Relaxed structures: CoAgCu

In CoAgCu, every Cu atom was replaced by Ru or Ir. Each began in the structure of CoAgCu, and the atoms and the lattice relaxed within its symmetry.

CoAgRu (Imm2), held on the lattice of CoAgCu, spin-polarized, relaxed in PBEsol (VASP):
{"group": "Imm2", "cell": {"a": 2.635, "b": 3.575, "c": 8.232}, "sites": [["Ag", "2a", 0, 0, 0.0019], ["Co", "2a", 0, 0, 0.6816], ["Ru", "2a", 0, 0, 0.3165]]}
